Trigonal ZnBi2MnO6 from first principles

The starting structure is that of MgBi2TiO6 (R3), with Ti replaced by Mn, and Mg replaced by Zn.

Method
VASP relaxed the atoms and the lattice in PBE+U, with PBE PAW potentials (O, Mn_pv, Zn, Bi), a 520 eV cutoff, Gaussian smearing of 0.05 eV, U = 3.9 eV on Mn d and 5×5×5 k-points along the computed cell's own vectors. r2SCAN was run once at that geometry, with no U, from the same starting spins. The spins are collinear and spin–orbit coupling is left out, so no moment has an orbital part. An atom's moment is the part within a sphere round it, so the atoms' moments needn't add up to the cell's. In a test, such moments on V to Ni lay typically 0.2 to 0.4 μB from measured ordered moments. In a test, a search of spin orders like the one below ended with antiparallel spins for three in four known antiferromagnets, and with parallel ones for seven in eight ferromagnets.

Computing times, on virtual CPUs of a shared Intel Xeon server
Method | k-points | Work | Runs | Total CPU time
PBE+U (VASP) | 5×5×5 | 1 cell of 10 atoms, relaxed | 6 | 85 min
r2SCAN (VASP) | 5×5×5 | 1 cell of 10 atoms, fixed geometry | 1 | 7.9 min
A total includes any relaxation, mostly from another method's geometry, and further runs for band edges, spin states, other properties or references, whose cells and meshes can differ.

The PBE+U formation energy is against the pure elements, each relaxed by the same method but with no U on Mn. It includes the fitted corrections of Wang et al. (2021) that the Materials Project uses: −0.687 eV for each O and −1.668 eV for each Mn. In a test on known compounds, such values lay typically 0.05 eV per atom from measured enthalpies, and over 0.18 in one case of ten. It doesn't show whether the crystal is stable against other compounds.

Structure
The crystal is trigonal, R3 (No. 146, hexagonal axes), with a = 5.610 Å, c = 13.891 Å. These and the sites are of the conventional cell, and the computed one has 10 atoms.

Element | Site | Position | Spin moment in PBE+U (μB) | Spin moment in r2SCAN (μB)
O | 9b | 0.3335, 0.2382, 0.1107 | −0.04 | 0.00
O | 9b | 0.1059, 0.3672, 0.2827 | −0.04 | −0.01
Mn | 3a | 0, 0, 0.7066 | 3.16 | 2.89
Zn | 3a | 0, 0, 0.2200 | −0.01 | 0.00
Bi | 3a | 0, 0, 0.4881 | 0.02 | 0.02
Bi | 3a | 0, 0, 0.9920 | 0.03 | 0.03

Results
Property | Method and value
Net spin moment of the 10-atom cell | PBE+U gives 3.00 μB, r2SCAN gives 3.00 μB
Formation energy | PBE+U gives −1.714 eV/atom
Volume | PBE+U gives 12.62 Å³ per atom

In PBE+U the state given has parallel spins, and a gap at the computed k-points. Its spins started with sizes of 5 μB on Mn. The crystal was first relaxed from a start with parallel spins, and two other patterns of signs were then tried at that geometry. The first state is the one given. The nearest other had antiparallel spins that cancel, and lay 5 meV per atom of Mn above it. So small a difference leaves the true order open. The relaxation kept the symmetry of the atoms and their starting spins. Any distortions of under 0.02 Å were then averaged out.